Relaxed structures: SnMgS2

Hydrostatic pressure was applied to SnMgS2. The atoms and the lattice relaxed at each pressure.

SnMgS2 (P4mm), at 1 GPa, relaxed in rev-vdW-DF2 (Quantum ESPRESSO):
{"group": "P4mm", "cell": {"a": 4.886, "c": 3.949}, "sites": [["Mg", "1b", 0.5, 0.5, 0.8516], ["S", "2c", 0, 0.5, 0.9364], ["Sn", "1a", 0, 0, 0.2756]]}

SnMgS2 (P4mm), at 2 GPa, relaxed in rev-vdW-DF2 (Quantum ESPRESSO):
{"group": "P4mm", "cell": {"a": 4.862, "c": 3.853}, "sites": [["Mg", "1b", 0.5, 0.5, 0.8402], ["S", "2c", 0, 0.5, 0.9365], ["Sn", "1a", 0, 0, 0.2869]]}

SnMgS2 (P4mm), at 4 GPa, relaxed in rev-vdW-DF2 (Quantum ESPRESSO):
{"group": "P4mm", "cell": {"a": 4.818, "c": 3.705}, "sites": [["Mg", "1b", 0.5, 0.5, 0.8138], ["S", "2c", 0, 0.5, 0.9398], ["Sn", "1a", 0, 0, 0.3065]]}
